Relaxed structures: TaCu3Zn2

One point defect at a time was put into TaCu3Zn2: Zn-on-Cu antisite (14-fold site); Zn vacancy; Ta vacancy. The perfect cell has 24 atoms. Its lattice was held, and the atoms relaxed.

A neutral Zn-on-Cu antisite (14-fold site) in TaCu3Zn2 (P4/mmm), 24-atom cell, relaxed in r2SCAN:
{"group": "I4/mmm", "cell": {"a": 5.643, "c": 19.943}, "sites": [["Cu", "2b", 0, 0, 0.5], ["Cu", "4c", 0, 0.5, 0], ["Cu", "4e", 0, 0, 0.1564], ["Cu", "4e", 0, 0, 0.342], ["Cu", "8g", 0, 0.5, 0.1569], ["Ta", "8f", 0.25, 0.25, 0.25], ["Zn", "2a", 0, 0, 0], ["Zn", "16m", 0.2462, 0.2462, 0.4196]]}

A neutral Zn-on-Cu antisite (14-fold site) in TaCu3Zn2 (P4/mmm), 24-atom cell, relaxed in PBEsol:
{"group": "I4/mmm", "cell": {"a": 5.613, "c": 19.897}, "sites": [["Cu", "2a", 0, 0, 0], ["Cu", "4c", 0, 0.5, 0], ["Cu", "4e", 0, 0, 0.1584], ["Cu", "4e", 0, 0, 0.3431], ["Cu", "8g", 0, 0.5, 0.1573], ["Ta", "8f", 0.25, 0.25, 0.25], ["Zn", "2b", 0, 0, 0.5], ["Zn", "16m", 0.2463, 0.2463, 0.0805]]}

A neutral Zn-on-Cu antisite (14-fold site) in TaCu3Zn2 (P4/mmm), 24-atom cell, relaxed in r2SCAN+SOC:
{"group": "I4/mmm", "cell": {"a": 5.646, "c": 19.912}, "sites": [["Cu", "2a", 0, 0, 0], ["Cu", "4c", 0, 0.5, 0], ["Cu", "4e", 0, 0, 0.1581], ["Cu", "4e", 0, 0, 0.3435], ["Cu", "8g", 0, 0.5, 0.1569], ["Ta", "8f", 0.25, 0.25, 0.25], ["Zn", "2b", 0, 0, 0.5], ["Zn", "16m", 0.2462, 0.2462, 0.0804]]}

A neutral Zn vacancy in TaCu3Zn2 (P4/mmm), 24-atom cell, relaxed in r2SCAN:
{"group": "I4mm", "cell": {"a": 5.643, "c": 19.943}, "sites": [["Cu", "8c", 0.2398, 0.2398, 0.0962], ["Cu", "8c", 0.2454, 0.2454, 0.2473], ["Cu", "8c", 0.2467, 0.2467, 0.4068], ["Ta", "2a", 0, 0, 0.5042], ["Ta", "2a", 0, 0, 0.9988], ["Ta", "4b", 0, 0.5, 0.001], ["Zn", "2a", 0, 0, 0.3272], ["Zn", "2a", 0, 0, 0.6693], ["Zn", "2a", 0, 0, 0.829], ["Zn", "4b", 0, 0.5, 0.1708], ["Zn", "4b", 0, 0.5, 0.3279]]}

A neutral Zn vacancy in TaCu3Zn2 (P4/mmm), 24-atom cell, relaxed in PBEsol:
{"group": "I4mm", "cell": {"a": 5.613, "c": 19.897}, "sites": [["Cu", "8c", 0.2391, 0.2391, 0.096], ["Cu", "8c", 0.244, 0.244, 0.247], ["Cu", "8c", 0.2469, 0.2469, 0.4073], ["Ta", "2a", 0, 0, 0.5043], ["Ta", "2a", 0, 0, 0.9989], ["Ta", "4b", 0, 0.5, 0.0012], ["Zn", "2a", 0, 0, 0.3276], ["Zn", "2a", 0, 0, 0.6692], ["Zn", "2a", 0, 0, 0.8285], ["Zn", "4b", 0, 0.5, 0.1706], ["Zn", "4b", 0, 0.5, 0.3279]]}

A neutral Zn vacancy in TaCu3Zn2 (P4/mmm), 24-atom cell, relaxed in r2SCAN+SOC:
{"group": "I4mm", "cell": {"a": 5.646, "c": 19.912}, "sites": [["Cu", "8c", 0.2402, 0.2402, 0.0962], ["Cu", "8c", 0.2445, 0.2445, 0.2472], ["Cu", "8c", 0.2472, 0.2472, 0.4069], ["Ta", "2a", 0, 0, 0.5039], ["Ta", "2a", 0, 0, 0.9989], ["Ta", "4b", 0, 0.5, 0.0011], ["Zn", "2a", 0, 0, 0.3275], ["Zn", "2a", 0, 0, 0.6697], ["Zn", "2a", 0, 0, 0.8286], ["Zn", "4b", 0, 0.5, 0.1707], ["Zn", "4b", 0, 0.5, 0.3279]]}

A neutral Ta vacancy in TaCu3Zn2 (P4/mmm), 24-atom cell, relaxed in r2SCAN:
{"group": "I4/mmm", "cell": {"a": 5.643, "c": 19.943}, "sites": [["Cu", "8f", 0.25, 0.25, 0.25], ["Cu", "16m", 0.24, 0.24, 0.0898], ["Ta", "2b", 0, 0, 0.5], ["Ta", "4c", 0, 0.5, 0], ["Zn", "4e", 0, 0, 0.1715], ["Zn", "4e", 0, 0, 0.3335], ["Zn", "8g", 0, 0.5, 0.1691]]}

A neutral Ta vacancy in TaCu3Zn2 (P4/mmm), 24-atom cell, relaxed in PBEsol:
{"group": "I4/mmm", "cell": {"a": 5.613, "c": 19.897}, "sites": [["Cu", "8f", 0.25, 0.25, 0.25], ["Cu", "16m", 0.2393, 0.2393, 0.0893], ["Ta", "2b", 0, 0, 0.5], ["Ta", "4c", 0, 0.5, 0], ["Zn", "4e", 0, 0, 0.1716], ["Zn", "4e", 0, 0, 0.3339], ["Zn", "8g", 0, 0.5, 0.1689]]}

A neutral Ta vacancy in TaCu3Zn2 (P4/mmm), 24-atom cell, relaxed in r2SCAN+SOC:
{"group": "I4/mmm", "cell": {"a": 5.646, "c": 19.912}, "sites": [["Cu", "8f", 0.25, 0.25, 0.25], ["Cu", "16m", 0.2401, 0.2401, 0.0898], ["Ta", "2b", 0, 0, 0.5], ["Ta", "4c", 0, 0.5, 0], ["Zn", "4e", 0, 0, 0.1715], ["Zn", "4e", 0, 0, 0.3335], ["Zn", "8g", 0, 0.5, 0.1691]]}
